Computed properties of Hf3Pt4Ge4 (Immm)

This crystal was built from Hf3Ni4Ge4 (Immm) by replacing Ni by Pt.

Method
Structure relaxed by r2SCAN in the program VASP. Also run on that structure: all-electron LDA (FLEUR). Relaxed separately: the machine-learned potential PET-OMat-S and vdW-DF3-opt1 (Quantum ESPRESSO).

Computing times, on virtual CPUs of a shared Intel Xeon server
Method | k-points | One run
r2SCAN (VASP) | 8×8×8 | not given
r2SCAN (GPAW) | 8×8×8 | 24 min on 8 CPUs
vdW-DF3-opt1 (Quantum ESPRESSO) | 8×8×8 | not given
LDA (FLEUR) | 8×8×8 | not given
rSCAN (VASP) | 8×8×8 | not given
PET-OMat-S | n/a | under 1 s on 1 CPU
One run is the wall time to compute the 11-atom cell from scratch, at fixed geometry with those k-points, plus any analysis of its bands, orbitals and charges, which differs between methods.

vdW-DF3-opt1 is a nonlocal van der Waals functional of the third generation, whose exchange and kernel were fitted together to molecular dimers. The density of states is a broadened average over interpolated bands, and can be 20% or more from the value at the Fermi level itself.

Properties
Formation energy (eV/atom): r2SCAN gives −0.765, PET-OMat-S gives −0.709
Volume per atom (Å³): r2SCAN gives 16.93, PET-OMat-S gives 17.31, vdW-DF3-opt1 gives 16.81
Bulk modulus (GPa): PET-OMat-S gives 167
Density of states within 0.4 eV of E_F (states/eV per atom): r2SCAN gives 0.28, vdW-DF3-opt1 gives 0.33, LDA gives 0.34

It has no band gap in r2SCAN, and the states at the Fermi level are mainly Pt d and Hf d.

Stability
At 0 K, PET-OMat-S finds it unstable, with imaginary vibration in a supercell of 44 atoms (down to 45i cm⁻¹).

Structure
data_Hf3Pt4Ge4
_symmetry_space_group_name_H-M 'Immm'
_symmetry_Int_Tables_number 71
_cell_length_a 4.066
_cell_length_b 6.877
_cell_length_c 13.323
_cell_angle_alpha 90
_cell_angle_beta 90
_cell_angle_gamma 90
loop_
_atom_site_label
_atom_site_fract_x
_atom_site_fract_y
_atom_site_fract_z
Pt1 0 0.2905 0.3258
Ge1 0 0.1909 0.5
Ge2 0 0 0.2098
Hf1 0 0 0
Hf2 0 0.5 0.1223